Relaxed structures: Ge2Si2C

Hydrostatic pressure was applied to Ge2Si2C. The atoms and the lattice relaxed at each pressure.

Ge2Si2C (Imm2), at 4 GPa, relaxed in r2SCAN (VASP):
{"group": "Imm2", "cell": {"a": 3.562, "b": 3.591, "c": 25.648}, "sites": [["C", "2a", 0, 0, 0.7593], ["C", "2b", 0, 0.5, 0.8935], ["Ge", "2a", 0, 0, 0.1573], ["Ge", "2a", 0, 0, 0.3523], ["Ge", "2a", 0, 0, 0.9346], ["Ge", "2b", 0, 0.5, 0.7171], ["Si", "2a", 0, 0, 0.5463], ["Si", "2b", 0, 0.5, 0.1016], ["Si", "2b", 0, 0.5, 0.2956], ["Si", "2b", 0, 0.5, 0.4923]]}

Ge2Si2C (Imm2), at 4 GPa, relaxed in PBEsol (VASP):
{"group": "Imm2", "cell": {"a": 3.536, "b": 3.582, "c": 25.695}, "sites": [["C", "2a", 0, 0, 0.7596], ["C", "2b", 0, 0.5, 0.8932], ["Ge", "2a", 0, 0, 0.1575], ["Ge", "2a", 0, 0, 0.3524], ["Ge", "2a", 0, 0, 0.9337], ["Ge", "2b", 0, 0.5, 0.7183], ["Si", "2a", 0, 0, 0.546], ["Si", "2b", 0, 0.5, 0.1018], ["Si", "2b", 0, 0.5, 0.2953], ["Si", "2b", 0, 0.5, 0.4921]]}

Ge2Si2C (Imm2), at 8 GPa, relaxed in r2SCAN (VASP):
{"group": "Imm2", "cell": {"a": 3.526, "b": 3.554, "c": 25.409}, "sites": [["C", "2a", 0, 0, 0.7594], ["C", "2b", 0, 0.5, 0.8934], ["Ge", "2a", 0, 0, 0.1575], ["Ge", "2a", 0, 0, 0.3524], ["Ge", "2a", 0, 0, 0.9344], ["Ge", "2b", 0, 0.5, 0.7174], ["Si", "2a", 0, 0, 0.5463], ["Si", "2b", 0, 0.5, 0.1016], ["Si", "2b", 0, 0.5, 0.2954], ["Si", "2b", 0, 0.5, 0.4922]]}

Ge2Si2C (Imm2), at 8 GPa, relaxed in PBEsol (VASP):
{"group": "Imm2", "cell": {"a": 3.499, "b": 3.541, "c": 25.472}, "sites": [["C", "2a", 0, 0, 0.7596], ["C", "2b", 0, 0.5, 0.8932], ["Ge", "2a", 0, 0, 0.1577], ["Ge", "2a", 0, 0, 0.3525], ["Ge", "2a", 0, 0, 0.9335], ["Ge", "2b", 0, 0.5, 0.7185], ["Si", "2a", 0, 0, 0.546], ["Si", "2b", 0, 0.5, 0.1018], ["Si", "2b", 0, 0.5, 0.2951], ["Si", "2b", 0, 0.5, 0.492]]}

Ge2Si2C (Imm2), at 12 GPa, relaxed in r2SCAN (VASP):
{"group": "Imm2", "cell": {"a": 3.493, "b": 3.521, "c": 25.212}, "sites": [["C", "2a", 0, 0, 0.7594], ["C", "2b", 0, 0.5, 0.8934], ["Ge", "2a", 0, 0, 0.1576], ["Ge", "2a", 0, 0, 0.3524], ["Ge", "2a", 0, 0, 0.9341], ["Ge", "2b", 0, 0.5, 0.7177], ["Si", "2a", 0, 0, 0.5463], ["Si", "2b", 0, 0.5, 0.1017], ["Si", "2b", 0, 0.5, 0.2952], ["Si", "2b", 0, 0.5, 0.4921]]}

Ge2Si2C (Imm2), at 12 GPa, relaxed in PBEsol (VASP):
{"group": "Imm2", "cell": {"a": 3.466, "b": 3.505, "c": 25.279}, "sites": [["C", "2a", 0, 0, 0.7597], ["C", "2b", 0, 0.5, 0.8931], ["Ge", "2a", 0, 0, 0.1578], ["Ge", "2a", 0, 0, 0.3526], ["Ge", "2a", 0, 0, 0.9333], ["Ge", "2b", 0, 0.5, 0.7188], ["Si", "2a", 0, 0, 0.5461], ["Si", "2b", 0, 0.5, 0.1018], ["Si", "2b", 0, 0.5, 0.2949], ["Si", "2b", 0, 0.5, 0.4919]]}
